Relaxed structures: HgCl

In HgCl, every Cl atom was replaced by F, Br or I. Each began in the structure of HgCl, and the atoms and the lattice relaxed within its symmetry.

HgCl (I4/mmm), relaxed in HSE06+D3 (VASP):
{"group": "I4/mmm", "cell": {"a": 4.572, "c": 11.016}, "sites": [["Cl", "4e", 0, 0, 0.3369], ["Hg", "4e", 0, 0, 0.1167]]}

HgF (I4/mmm), relaxed in HSE06+D3 (VASP):
{"group": "I4/mmm", "cell": {"a": 3.745, "c": 10.955}, "sites": [["F", "4e", 0, 0, 0.3116], ["Hg", "4e", 0, 0, 0.1161]]}

HgF (I4/mmm), relaxed in rev-vdW-DF2 (Quantum ESPRESSO):
{"group": "I4/mmm", "cell": {"a": 3.723, "c": 10.975}, "sites": [["F", "4e", 0, 0, 0.313], ["Hg", "4e", 0, 0, 0.1162]]}

HgF (I4/mmm), relaxed in r2SCAN+rVV10 (VASP):
{"group": "I4/mmm", "cell": {"a": 3.588, "c": 11.099}, "sites": [["F", "4e", 0, 0, 0.3113], ["Hg", "4e", 0, 0, 0.1148]]}

HgBr (I4/mmm), relaxed in HSE06+D3 (VASP):
{"group": "I4/mmm", "cell": {"a": 4.761, "c": 11.255}, "sites": [["Br", "4e", 0, 0, 0.3423], ["Hg", "4e", 0, 0, 0.1152]]}

HgBr (I4/mmm), relaxed in r2SCAN+rVV10 (VASP):
{"group": "I4/mmm", "cell": {"a": 4.62, "c": 11.306}, "sites": [["Br", "4e", 0, 0, 0.3442], ["Hg", "4e", 0, 0, 0.1147]]}

HgI (I4/mmm), relaxed in HSE06+D3 (VASP):
{"group": "I4/mmm", "cell": {"a": 5.045, "c": 11.697}, "sites": [["Hg", "4e", 0, 0, 0.1122], ["I", "4e", 0, 0, 0.3458]]}

HgI (I4/mmm), relaxed in r2SCAN+rVV10 (VASP):
{"group": "I4/mmm", "cell": {"a": 4.911, "c": 11.787}, "sites": [["Hg", "4e", 0, 0, 0.1115], ["I", "4e", 0, 0, 0.3469]]}

HgBr (I4/mmm), held on the lattice of HgCl, relaxed in HSE06+D3 (VASP):
{"group": "I4/mmm", "cell": {"a": 4.573, "c": 11.015}, "sites": [["Br", "4e", 0, 0, 0.3483], ["Hg", "4e", 0, 0, 0.1166]]}

HgBr (I4/mmm), held on the lattice of HgCl, relaxed in rev-vdW-DF2 (Quantum ESPRESSO):
{"group": "I4/mmm", "cell": {"a": 4.499, "c": 11.027}, "sites": [["Br", "4e", 0, 0, 0.3515], ["Hg", "4e", 0, 0, 0.1168]]}

HgBr (I4/mmm), held on the lattice of HgCl, relaxed in r2SCAN+D3(BJ) (VASP):
{"group": "I4/mmm", "cell": {"a": 4.442, "c": 11.044}, "sites": [["Br", "4e", 0, 0, 0.3496], ["Hg", "4e", 0, 0, 0.116]]}

HgBr (I4/mmm), held on the lattice of HgCl, relaxed in r2SCAN+rVV10 (VASP):
{"group": "I4/mmm", "cell": {"a": 4.423, "c": 11.056}, "sites": [["Br", "4e", 0, 0, 0.3498], ["Hg", "4e", 0, 0, 0.1159]]}
